Relaxed structures: In4GaAs5

In In4GaAs5, every As atom was replaced by N, P or Sb. Each began in the structure of In4GaAs5, and the atoms and the lattice relaxed within its symmetry.

In4GaAs5 (I-4), relaxed in vdW-DF-C09 (SIESTA):
{"group": "I-4", "cell": {"a": 9.562, "c": 6.053}, "sites": [["As", "2a", 0, 0, 0], ["As", "8g", 0.0944, 0.3083, 0.515], ["Ga", "2d", 0, 0.5, 0.75], ["In", "8g", 0.1007, 0.7962, 0.2496]]}

In4GaN5 (I-4), relaxed in vdW-DF-C09 (SIESTA):
{"group": "I-4", "cell": {"a": 7.785, "c": 4.938}, "sites": [["Ga", "2d", 0, 0.5, 0.75], ["In", "8g", 0.1021, 0.7953, 0.2499], ["N", "2a", 0, 0, 0], ["N", "8g", 0.0912, 0.3125, 0.5206]]}

In4GaP5 (I-4), relaxed in vdW-DF-C09 (SIESTA):
{"group": "I-4", "cell": {"a": 9.229, "c": 5.843}, "sites": [["Ga", "2d", 0, 0.5, 0.75], ["In", "8g", 0.1007, 0.796, 0.2496], ["P", "2a", 0, 0, 0], ["P", "8g", 0.094, 0.3089, 0.516]]}

In4GaSb5 (I-4), relaxed in vdW-DF-C09 (SIESTA):
{"group": "I-4", "cell": {"a": 10.246, "c": 6.485}, "sites": [["Ga", "2d", 0, 0.5, 0.75], ["In", "8g", 0.1001, 0.7962, 0.2496], ["Sb", "2a", 0, 0, 0], ["Sb", "8g", 0.0953, 0.3073, 0.514]]}

In4GaP5 (I-4), held on the lattice of In4GaAs5, relaxed in r2SCAN (VASP):
{"group": "I-4", "cell": {"a": 9.512, "c": 6.021}, "sites": [["Ga", "2d", 0, 0.5, 0.75], ["In", "8g", 0.1011, 0.7965, 0.2488], ["P", "2a", 0, 0, 0], ["P", "8g", 0.0939, 0.3091, 0.5153]]}

In4GaP5 (I-4), held on the lattice of In4GaAs5, relaxed in PBEsol (VASP):
{"group": "I-4", "cell": {"a": 9.487, "c": 6.007}, "sites": [["Ga", "2d", 0, 0.5, 0.75], ["In", "8g", 0.1011, 0.7965, 0.2489], ["P", "2a", 0, 0, 0], ["P", "8g", 0.094, 0.3089, 0.515]]}

In4GaP5 (I-4), held on the lattice of In4GaAs5, relaxed in vdW-DF-C09 (SIESTA):
{"group": "I-4", "cell": {"a": 9.562, "c": 6.053}, "sites": [["Ga", "2d", 0, 0.5, 0.75], ["In", "8g", 0.1011, 0.7966, 0.2491], ["P", "2a", 0, 0, 0], ["P", "8g", 0.0942, 0.3087, 0.5147]]}
